Orthorhombic MnZn3Cr8O16 from first principles

The starting structure is that of MnZn3Fe8O16 (P-4m2), with Fe replaced by Cr.

Method
VASP relaxed the atoms and the lattice in PBE+U, with PBE PAW potentials (O, Cr_pv, Mn_pv, Zn), a 520 eV cutoff, Gaussian smearing of 0.05 eV, U = 3.7 eV on Cr d, U = 3.9 eV on Mn d and 4×4×3 k-points along the computed cell's own vectors. r2SCAN was run once at that geometry, with no U, from the same starting spins. Its potential for Cr has the 3p shell in the core. The spins are collinear and spin–orbit coupling is left out, so no moment has an orbital part. An atom's moment is the part within a sphere round it, so the atoms' moments needn't add up to the cell's. In a test, such moments on V to Ni lay typically 0.2 to 0.4 μB from measured ordered moments. In a test, a search of spin orders like the one below ended with antiparallel spins for three in four known antiferromagnets, and with parallel ones for seven in eight ferromagnets.

Computing times, on virtual CPUs of a shared Intel Xeon server
Method | k-points | Work | Runs | Total CPU time
PBE+U (VASP) | 4×4×3 | 1 cell of 28 atoms, relaxed | 6 | 5.1 h
r2SCAN (VASP) | 4×4×3 | 1 cell of 28 atoms, fixed geometry | 1 | 91 min
A total includes any relaxation, mostly from another method's geometry, and further runs for band edges, spin states, other properties or references, whose cells and meshes can differ.

The relaxed crystal lies within 0.1 Å of the higher symmetry P-4m2. In a test of crystals so near a higher symmetry, about one in twenty had stopped over 1 meV per atom short of its minimum. The PBE+U formation energy is against the pure elements, each relaxed by the same method but with no U on Cr or Mn. It includes the fitted corrections of Wang et al. (2021) that the Materials Project uses: −0.687 eV for each O, −1.999 eV for each Cr and −1.668 eV for each Mn. In a test on known compounds, such values lay typically 0.05 eV per atom from measured enthalpies, and over 0.18 in one case of ten. It doesn't show whether the crystal is stable against other compounds.

Structure
The crystal is orthorhombic (C222). Its 28-atom cell in fractional coordinates:
a, b, c = 6.007, 6.007, 8.523 Å; α, β, γ = 90°, 90°, 90.31°
O 0.4986 0.273 0.614
O 0.9986 0.7712 0.1123
O 0.273 0.4986 0.386
O 0.7712 0.9986 0.8877
O 0.727 0.5014 0.386
O 0.2288 0.0014 0.8877
O 0.5014 0.727 0.614
O 0.0014 0.2288 0.1123
O 0.5016 0.2227 0.141
O 0.0013 0.7284 0.6353
O 0.7284 0.0013 0.3647
O 0.2227 0.5016 0.859
O 0.2716 0.9987 0.3647
O 0.7773 0.4984 0.859
O 0.4984 0.7773 0.141
O 0.9987 0.2716 0.6353
Cr 0.4999 0.7512 0.3765
Cr 0 0.2492 0.8733
Cr 0.2492 0 0.1267
Cr 0.7512 0.4999 0.6235
Cr 0.7508 0 0.1267
Cr 0.2488 0.5001 0.6235
Cr 0.5001 0.2488 0.3765
Cr 0 0.7508 0.8733
Mn 0.5 0.5 0
Zn 0 0 0.5
Zn 0.5 0 0.7497
Zn 0 0.5 0.2503

Spin moments in μB, in the same order of atoms:
PBE+U: 0.01 0.01 0.01 0.01 −0.01 −0.01 −0.01 −0.01 0.02 0.01 0.01 0.02 −0.01 0.00 0.00 −0.01 2.94 2.95 2.95 2.94 −2.91 −2.92 −2.92 −2.91 4.57 0.00 0.00 0.00
r2SCAN: 0.00 0.00 0.00 0.00 0.00 0.00 0.00 0.00 0.02 0.00 0.00 0.02 0.00 0.02 0.02 0.00 2.88 2.89 2.89 2.88 −2.84 −2.85 −2.85 −2.84 4.45 0.00 0.00 0.00

Results
Net spin moment of the 28-atom cell: PBE+U gives 5.00 μB, r2SCAN gives 5.00 μB
Formation energy: PBE+U gives −2.285 eV/atom
Volume: PBE+U gives 10.98 Å³ per atom

In PBE+U the state given has antiparallel spins that don't cancel, and a gap at the computed k-points. Its spins started with sizes of 4 μB on Cr and 5 μB on Mn. The crystal was first relaxed from a start with parallel spins, and two other patterns of signs were then tried at that geometry. The lower lay 8 meV per atom of Cr or Mn below the first state, so it was relaxed in its turn and is the one given. The first had parallel spins, with a net moment of 29.00 μB for this cell. So small a difference leaves the true order open. The relaxation kept the symmetry of the atoms and their starting spins. Any distortions of under 0.02 Å were then averaged out. The crystal started in the space group P-4m2 and ended in C222. That change may belong to this one state at 0 K, and need not be seen in a sample.